Relaxed structures: ScPtGaAl

Films of ScPtGaAl were cut with (010) or (110) faces. Each has the bulk's composition, and bare surfaces. Indices refer to the conventional cell of the ordered crystal (Cmc21). The in-plane lattice was held at the bulk's, and all atoms relaxed.

ScPtGaAl (Cmc21), relaxed in r2SCAN+SOC:
{"group": "Cmc2_1", "cell": {"a": 4.181, "b": 9.733, "c": 6.685}, "sites": [["Al", "4a", 0, 0.3594, 0.6941], ["Ga", "4a", 0, 0.3727, 0.2945], ["Pt", "4a", 0, 0.2067, 0.9995], ["Sc", "4a", 0, 0.0774, 0.4985]]}

The (010) surface of ScPtGaAl (Cmc21), 9.7 Å film, relaxed in r2SCAN:
16
Lattice="4.1882 0 0 0 6.6761 0 0 0 21.1878" pbc="T T F"
Sc 0 6.582 6.7
Ga 2.094 4.688 6.932
Al 2.094 2.074 7.159
Pt 0 3.38 7.685
Pt 2.094 0.014 8.614
Ga 0 1.417 9.347
Al 0 5.364 9.278
Sc 2.094 3.364 9.883
Sc 2.094 0.026 11.305
Ga 0 4.755 11.841
Al 0 2.026 11.909
Pt 2.094 3.352 12.574
Pt 0 0.042 13.503
Al 2.094 5.412 14.029
Ga 2.094 1.35 14.256
Sc 0 3.244 14.488

The (010) surface of ScPtGaAl (Cmc21), 9.7 Å film, relaxed in PBEsol:
16
Lattice="4.174 0 0 0 6.6311 0 0 0 21.1878" pbc="T T F"
Sc 0 6.565 6.737
Ga 2.087 4.671 6.963
Al 2.087 2.052 7.127
Pt 0 3.353 7.682
Pt 2.087 0.019 8.636
Al 0 5.314 9.295
Ga 0 1.407 9.353
Sc 2.087 3.321 9.875
Sc 2.087 0.006 11.312
Ga 0 4.722 11.835
Al 0 1.999 11.893
Pt 2.087 3.335 12.552
Pt 0 0.038 13.506
Al 2.087 5.367 14.06
Ga 2.087 1.355 14.224
Sc 0 3.25 14.451

The (010) surface of ScPtGaAl (Cmc21), 9.7 Å film, relaxed in r2SCAN+SOC:
16
Lattice="4.1821 0 0 0 6.6823 0 0 0 21.1878" pbc="T T F"
Sc 0 6.581 6.703
Ga 2.091 4.689 6.932
Al 2.091 2.077 7.166
Pt 0 3.387 7.689
Pt 2.091 0.015 8.612
Ga 0 1.419 9.345
Al 0 5.371 9.28
Sc 2.091 3.37 9.882
Sc 2.091 0.029 11.306
Ga 0 4.76 11.843
Al 0 2.03 11.908
Pt 2.091 3.356 12.576
Pt 0 0.046 13.499
Al 2.091 5.418 14.022
Ga 2.091 1.348 14.256
Sc 0 3.24 14.484

The (110) surface of ScPtGaAl (Cmc21), 11.5 Å film, relaxed in r2SCAN:
24
Lattice="5.3038 0 0 0 6.6761 0 0 0 23.899" pbc="T T F"
Sc 4.444 0.052 6.763
Pt 3.333 3.326 7.199
Ga 1.836 1.308 7.314
Al 1.96 5.398 7.54
Al 4.965 2.069 8.64
Ga 4.962 4.732 8.602
Pt 3.453 0.078 9.257
Sc 2.373 3.238 9.658
Sc 0.941 0.01 10.339
Pt 5.121 3.343 10.797
Al 3.727 5.38 11.389
Ga 3.607 1.377 11.502
Ga 1.35 4.715 12.396
Al 1.23 2.042 12.51
Pt 5.14 0.005 13.102
Sc 4.016 3.348 13.56
Sc 2.584 6.576 14.241
Pt 1.504 3.416 14.642
Ga 5.299 1.394 15.297
Al 5.296 5.407 15.259
Al 2.997 2.06 16.359
Ga 3.121 4.646 16.585
Pt 1.623 6.664 16.7
Sc 0.512 3.39 17.136

The (110) surface of ScPtGaAl (Cmc21), 11.5 Å film, relaxed in PBEsol:
24
Lattice="5.2815 0 0 0 6.6311 0 0 0 23.899" pbc="T T F"
Sc 4.415 0.041 6.78
Pt 3.332 3.311 7.208
Ga 1.828 1.308 7.311
Al 1.936 5.358 7.558
Al 4.962 2.05 8.643
Ga 4.932 4.709 8.628
Pt 3.421 0.092 9.26
Sc 2.37 3.203 9.659
Sc 0.926 0.007 10.351
Pt 5.107 3.319 10.802
Al 3.693 5.338 11.39
Ga 3.591 1.371 11.504
Ga 1.345 4.687 12.395
Al 1.243 2.023 12.509
Pt 5.111 0.004 13.097
Sc 4.01 3.322 13.548
Sc 2.566 6.519 14.24
Pt 1.515 3.407 14.639
Ga 0.004 1.394 15.271
Al 5.256 5.366 15.256
Al 3 2.042 16.341
Ga 3.108 4.624 16.588
Pt 1.604 6.626 16.691
Sc 0.521 3.357 17.119

The (110) surface of ScPtGaAl (Cmc21), 11.5 Å film, relaxed in r2SCAN+SOC:
24
Lattice="5.2969 0 0 0 6.6823 0 0 0 23.899" pbc="T T F"
Sc 4.437 0.064 6.772
Pt 3.327 3.323 7.203
Ga 1.832 1.309 7.332
Al 1.959 5.398 7.539
Ga 4.949 4.732 8.599
Al 4.946 2.069 8.653
Pt 3.446 0.069 9.263
Sc 2.367 3.253 9.664
Sc 0.937 0.004 10.336
Pt 5.113 3.352 10.8
Al 3.723 5.386 11.395
Ga 3.608 1.38 11.496
Ga 1.343 4.721 12.403
Al 1.227 2.045 12.504
Pt 5.134 0.011 13.099
Sc 4.014 3.345 13.563
Sc 2.583 6.594 14.234
Pt 1.504 3.41 14.636
Al 0.005 5.41 15.246
Ga 0.001 1.391 15.3
Al 2.991 2.057 16.36
Ga 3.118 4.65 16.567
Pt 1.623 6.664 16.696
Sc 0.513 3.405 17.127
